Relaxed structures: HfZrNb2Sn2

One point defect at a time was put into HfZrNb2Sn2: Nb-on-Sn antisite (next to 1 Hf, 4 Nb and 4 Zr); Hf vacancy. The perfect cell has 30 atoms. Its lattice was held, and the atoms relaxed.

A neutral Nb-on-Sn antisite (next to 1 Hf, 4 Nb and 4 Zr) in HfZrNb2Sn2 (I4mm), 30-atom cell, relaxed in r2SCAN:
{"group": "I4", "cell": {"a": 9.047, "c": 15.43}, "sites": [["Hf", "2a", 0, 0, 0.5869], ["Hf", "8c", 0.0985, 0.298, 0.1028], ["Nb", "2a", 0, 0, 0.3941], ["Nb", "4b", 0, 0.5, 0.2705], ["Nb", "8c", 0.0984, 0.8025, 0.7714], ["Nb", "8c", 0.1061, 0.7948, 0.2708], ["Sn", "2a", 0, 0, 0.1371], ["Sn", "8c", 0.0947, 0.3014, 0.911], ["Sn", "8c", 0.0982, 0.2981, 0.6328], ["Zr", "2a", 0, 0, 0.9459], ["Zr", "8c", 0.0979, 0.2869, 0.442]]}

A neutral Nb-on-Sn antisite (next to 1 Hf, 4 Nb and 4 Zr) in HfZrNb2Sn2 (I4mm), 30-atom cell, relaxed in PBEsol:
{"group": "I4", "cell": {"a": 8.958, "c": 15.313}, "sites": [["Hf", "2a", 0, 0, 0.3845], ["Hf", "8c", 0.0982, 0.2976, 0.9024], ["Nb", "2a", 0, 0, 0.192], ["Nb", "4b", 0, 0.5, 0.0706], ["Nb", "8c", 0.0981, 0.8028, 0.5717], ["Nb", "8c", 0.1075, 0.7935, 0.071], ["Sn", "2a", 0, 0, 0.9387], ["Sn", "8c", 0.0945, 0.3012, 0.7114], ["Sn", "8c", 0.0977, 0.2974, 0.4325], ["Zr", "2a", 0, 0, 0.7477], ["Zr", "8c", 0.098, 0.287, 0.2421]]}

A neutral Hf vacancy in HfZrNb2Sn2 (I4mm), 30-atom cell, relaxed in r2SCAN:
{"group": "I4", "cell": {"a": 9.047, "c": 15.43}, "sites": [["Hf", "8c", 0.0938, 0.3038, 0.5024], ["Nb", "4b", 0, 0.5, 0.1685], ["Nb", "8c", 0.0988, 0.7982, 0.1728], ["Nb", "8c", 0.101, 0.7999, 0.6686], ["Sn", "2a", 0, 0, 0.5316], ["Sn", "2a", 0, 0, 0.8102], ["Sn", "8c", 0.0977, 0.2828, 0.0311], ["Sn", "8c", 0.1018, 0.2999, 0.3101], ["Zr", "2a", 0, 0, 0.3424], ["Zr", "8c", 0.0997, 0.3034, 0.842]]}

A neutral Hf vacancy in HfZrNb2Sn2 (I4mm), 30-atom cell, relaxed in PBEsol:
{"group": "I4", "cell": {"a": 8.958, "c": 15.313}, "sites": [["Hf", "8c", 0.0916, 0.3046, 0.502], ["Nb", "4b", 0, 0.5, 0.1683], ["Nb", "8c", 0.0977, 0.7984, 0.1732], ["Nb", "8c", 0.102, 0.7998, 0.6688], ["Sn", "2a", 0, 0, 0.5322], ["Sn", "2a", 0, 0, 0.8115], ["Sn", "8c", 0.0973, 0.2787, 0.0304], ["Sn", "8c", 0.1022, 0.2995, 0.3103], ["Zr", "2a", 0, 0, 0.3435], ["Zr", "8c", 0.0996, 0.3043, 0.8417]]}
